LiCuInGaO4 (P3m1)

LiCuInGaO4 was derived from Cu2InAlO4 (P-3m1; itself made from CuInO2 by substitution) by replacing Al by Ga, then replacing 50% of the Cu by Li in an ordered pattern.

Method
The geometry is from PBE (our DFT code, 420 eV cutoff) under symmetry constraints. Single-point runs followed with the hybrid HSEsol (VASP). Values from revPBE+D3(BJ)+U (VASP; U = 5.2 eV on Cu d) follow a separate relaxation.

Computing times, on virtual CPUs of a shared Intel Xeon (Granite Rapids) server
Method | k-points | One run
PBE (our DFT code) | 10×10×2 | 36 s on 1 CPU
revPBE+D3(BJ)+U (VASP) | 10×10×2 | not given
r2SCAN (GPAW) | 10×10×2 | not given
HSEsol (VASP) | 6×6×1 | not given
One run is the wall time to compute the 8-atom cell from scratch, at fixed geometry with those k-points, plus any analysis of its bands, orbitals and charges, which differs between methods.

A machine-learned potential finds that this structure, once disturbed, distorts and gains at least 49 meV per atom.

Structure
The crystal is trigonal (P3m1). Its primitive cell in fractional coordinates:
a, b, c = 3.183, 3.183, 11.547 Å; α, β, γ = 90°, 90°, 120°
O 0.3333 0.6667 0.0975
O 0.6667 0.3333 0.5883
O 0.3333 0.6667 0.419
O 0.6667 0.3333 0.8953
Ga 0 0 0.5017
Li 0.6667 0.3333 0.7422
Cu 0.3333 0.6667 0.2581
In 0 0 0.9979

In has 6 O at 2.17 to 2.19 Å; Ga has 6 O at 2.07 to 2.09 Å.

Properties
Property | Method and value
Band gap (eV) | PBE gives 0.18, HSEsol gives 1.42, revPBE+D3(BJ)+U gives 0.72
Formation energy (eV/atom) | PBE gives −1.408
Volume per atom (Å³) | PBE gives 12.67, revPBE+D3(BJ)+U gives 12.38
Harmonic-mean electron mass (m_e) | revPBE+D3(BJ)+U gives 0.333
Harmonic-mean hole mass (m_e) | revPBE+D3(BJ)+U gives 3.21

Stability
At 0 K, PBE finds it unstable, with imaginary vibration at the zone centre (down to 145i cm⁻¹).